Relaxed structures: Pd7Cu4In

Films of Pd7Cu4In with (001) faces were cut to different thicknesses. Each has the bulk's composition, and bare surfaces. Indices refer to the conventional cell of the ordered crystal (P-1). The in-plane lattice was held at the bulk's, and all atoms relaxed.

Pd7Cu4In (P-1), relaxed in PBEsol:
{"group": "P-1", "cell": {"a": 4.698, "b": 5.414, "c": 7.14, "alpha": 77.41, "beta": 71.62, "gamma": 89.17}, "sites": [["Cu", "2i", 0.1673, 0.9167, 0.3327], ["Cu", "2i", 0.344, 0.3285, 0.6599], ["In", "1c", 0, 0.5, 0], ["Pd", "1a", 0, 0, 0], ["Pd", "2i", 0.1709, 0.4161, 0.3424], ["Pd", "2i", 0.3256, 0.837, 0.6588], ["Pd", "2i", 0.4964, 0.2453, 0.998]]}

The (001) surface of Pd7Cu4In (P-1), 6.6 Å film, relaxed in r2SCAN:
12
Lattice="5.4462 -0.0115 0 -0.0783 4.7348 0 0 0 17.521" pbc="T T F"
Pd 0.096 1.666 6.47
Pd 4.033 3.993 6.478
Cu 2.735 1.617 6.553
Cu 1.381 4.027 6.618
Pd 0.182 0.094 8.767
Pd 2.88 0.139 8.754
Pd 1.492 2.484 8.76
In 4.215 2.478 8.76
Cu 1.602 0.941 10.903
Pd 4.396 0.964 11.043
Cu 0.248 3.352 10.968
Pd 2.887 3.302 11.051

The (001) surface of Pd7Cu4In (P-1), 6.6 Å film, relaxed in PBEsol:
12
Lattice="5.4138 -0.0001 0 -0.068 4.6976 0 0 0 17.521" pbc="T T F"
Pd 0.11 1.658 6.49
Pd 4.046 3.987 6.496
Cu 2.742 1.623 6.559
Cu 1.396 4.003 6.625
Pd 0.184 0.098 8.77
Pd 2.86 0.14 8.751
Pd 1.488 2.468 8.76
In 4.195 2.468 8.76
Cu 1.58 0.933 10.896
Pd 4.344 0.949 11.025
Cu 0.234 3.312 10.962
Pd 2.866 3.278 11.031

The (001) surface of Pd7Cu4In (P-1), 13.2 Å film, relaxed in r2SCAN:
24
Lattice="5.4462 -0.0115 0 -0.0783 4.7348 0 0 0 24.1229" pbc="T T F"
Cu 2.708 1.609 6.54
Pd 0.082 1.65 6.454
Pd 4.01 3.994 6.464
Cu 1.359 4.011 6.608
Pd 2.848 0.125 8.737
In 4.205 2.463 8.709
Pd 0.166 0.078 8.767
Pd 1.468 2.467 8.754
Cu 1.562 0.932 10.95
Pd 4.297 0.902 11.019
Pd 2.886 3.243 11.007
Cu 0.199 3.352 11.005
Pd 0.257 1.815 13.104
Cu 4.276 4.1 13.117
Pd 1.589 4.209 13.116
Cu 2.991 1.785 13.173
In 0.349 0.254 15.414
Pd 3.085 0.251 15.369
Pd 1.705 2.593 15.386
Pd 4.388 2.639 15.356
Cu 3.116 3.442 17.515
Cu 1.845 1.108 17.583
Pd 4.472 1.067 17.669
Pd 0.465 3.459 17.659

The (001) surface of Pd7Cu4In (P-1), 13.2 Å film, relaxed in PBEsol:
24
Lattice="5.4138 -0.0001 0 -0.068 4.6976 0 0 0 24.1229" pbc="T T F"
Pd 0.119 1.661 6.492
Pd 4.046 4.005 6.506
Cu 2.739 1.632 6.569
Cu 1.398 4.005 6.635
In 4.206 2.467 8.735
Pd 0.189 0.098 8.787
Pd 2.852 0.139 8.761
Pd 1.487 2.466 8.771
Cu 1.563 0.936 10.959
Pd 4.279 0.907 11.023
Pd 2.881 3.237 11.013
Cu 0.211 3.326 11.01
Pd 0.253 1.799 13.099
Cu 4.253 4.077 13.113
Pd 1.583 4.167 13.11
Cu 2.969 1.77 13.164
Pd 4.342 2.608 15.336
In 0.326 0.238 15.388
Pd 3.044 0.24 15.352
Pd 1.68 2.566 15.362
Cu 3.066 3.398 17.488
Pd 4.413 1.045 17.631
Cu 1.793 1.074 17.554
Pd 0.418 3.399 17.617

The (001) surface of Pd7Cu4In (P-1), 19.8 Å film, relaxed in r2SCAN:
36
Lattice="5.4462 -0.0115 0 -0.0783 4.7348 0 0 0 30.7248" pbc="T T F"
Pd 0.081 1.642 6.429
Pd 4.005 3.984 6.442
Cu 2.706 1.598 6.517
Cu 1.358 4.001 6.583
Pd 0.16 0.069 8.742
Pd 2.842 0.116 8.72
Pd 1.463 2.459 8.732
In 4.2 2.454 8.684
Cu 1.554 0.926 10.93
Pd 4.292 0.893 10.999
Pd 2.884 3.232 10.985
Cu 0.194 3.343 10.981
Pd 0.239 1.813 13.086
Cu 4.262 4.091 13.099
Pd 1.582 4.196 13.092
Cu 2.972 1.77 13.155
Pd 4.357 2.624 15.344
In 0.338 0.239 15.362
Pd 3.062 0.233 15.362
Pd 1.688 2.578 15.381
Pd 4.463 1.005 17.633
Cu 1.783 1.11 17.626
Pd 0.36 3.401 17.639
Cu 3.073 3.432 17.57
Cu 0.405 1.87 19.744
Pd 3.161 1.97 19.739
Pd 1.753 4.309 19.726
Cu 4.491 4.276 19.795
Pd 0.517 0.409 21.983
Pd 3.281 0.351 22.005
In 1.845 2.748 22.04
Pd 4.582 2.743 21.993
Cu 4.687 1.201 24.142
Cu 3.339 3.604 24.208
Pd 2.04 1.218 24.283
Pd 0.518 3.571 24.296

The (001) surface of Pd7Cu4In (P-1), 19.8 Å film, relaxed in PBEsol:
36
Lattice="5.4138 -0.0001 0 -0.068 4.6976 0 0 0 30.7248" pbc="T T F"
Pd 0.118 1.661 6.49
Pd 4.043 4.003 6.504
Cu 2.737 1.629 6.568
Cu 1.397 4.004 6.633
In 4.205 2.468 8.731
Pd 0.188 0.099 8.784
Pd 2.85 0.141 8.763
Pd 1.486 2.468 8.772
Cu 1.563 0.94 10.959
Pd 4.282 0.909 11.024
Pd 2.887 3.237 11.012
Cu 0.214 3.329 11.007
Pd 0.249 1.808 13.103
Cu 4.252 4.081 13.116
Pd 1.589 4.169 13.108
Cu 2.965 1.77 13.167
Pd 4.335 2.607 15.347
In 0.337 0.238 15.362
Pd 3.044 0.238 15.362
Pd 1.685 2.566 15.378
Pd 4.431 1.005 17.617
Cu 1.767 1.093 17.609
Pd 0.357 3.366 17.622
Cu 3.055 3.404 17.557
Cu 0.392 1.844 19.717
Pd 3.133 1.937 19.713
Pd 1.738 4.264 19.7
Cu 4.457 4.234 19.766
Pd 0.486 0.377 21.941
Pd 3.238 0.335 21.962
In 1.815 2.706 21.994
Pd 4.534 2.705 21.953
Cu 4.623 1.17 24.092
Pd 1.977 1.17 24.22
Pd 0.488 3.513 24.235
Cu 3.283 3.544 24.157
